Computed properties of Ir3Au (R-3m)

This crystal was built from Ir3Pt (R-3m) by replacing Pt by Au.

Method
Structure relaxed by PBEsol in the program VASP. Also run on that structure: the hybrid HSE06 (our DFT code). Relaxed separately: the machine-learned potential MACE-MPA-0 and r2SCAN (our DFT code).

Computing times, on virtual CPUs of a shared AMD EPYC server
Method | k-points | One run
PBEsol (VASP) | 15×15×15 | not given
r2SCAN (our DFT code) | 15×15×15 | 57 s on 1 CPU
MVS (VASP) | 15×15×15 | not given
HSE06 (our DFT code) | 12×12×12 | 36 s on 12 CPUs
HSE03 (our DFT code) | 12×12×12 | 45 s on 12 CPUs
MACE-MPA-0 | n/a | under 1 s on 1 CPU
One run is the wall time to compute the 4-atom cell from scratch, at fixed geometry with those k-points, plus any analysis of its bands, orbitals and charges, which differs between methods.

HSE06 tends to make a metal's bands too wide and its moments too large, so a GGA is often nearer to measurement. The density of states is a broadened average over interpolated bands, and can be 20% or more from the value at the Fermi level itself.

Structure
data_Ir3Au
_symmetry_space_group_name_H-M 'R-3m'
_symmetry_Int_Tables_number 166
_cell_length_a 2.746
_cell_length_b 2.746
_cell_length_c 27.109
_cell_angle_alpha 90
_cell_angle_beta 90
_cell_angle_gamma 120
loop_
_atom_site_label
_atom_site_fract_x
_atom_site_fract_y
_atom_site_fract_z
Ir1 0 0 0
Ir2 0 0 0.2539
Au1 0 0 0.5

Stability
At 0 K, r2SCAN finds no imaginary vibration at the zone centre. In PBEsol it is unstable against its elements.

Properties
Property | Method and value
Formation energy (eV/atom) | PBEsol gives 0.163, MACE-MPA-0 gives 0.175, r2SCAN gives 0.180
Volume per atom (Å³) | PBEsol gives 14.76, MACE-MPA-0 gives 15.09, r2SCAN gives 14.96
Bulk modulus (GPa) | MACE-MPA-0 gives 284, r2SCAN gives 294
Density of states at E_F (states/eV per atom) | PBEsol gives 0.91, HSE06 gives 0.69, r2SCAN gives 0.87
Shear modulus (GPa) | MACE-MPA-0 gives 99, r2SCAN gives 123
Debye temperature from elasticity (K) | MACE-MPA-0 gives 292, r2SCAN gives 323
Highest phonon at Γ (cm⁻¹) | MACE-MPA-0 gives 154, r2SCAN gives 202

It has no band gap in PBEsol, and the states at the Fermi level are mainly Ir d. It has none in HSE06 or HSE03 either.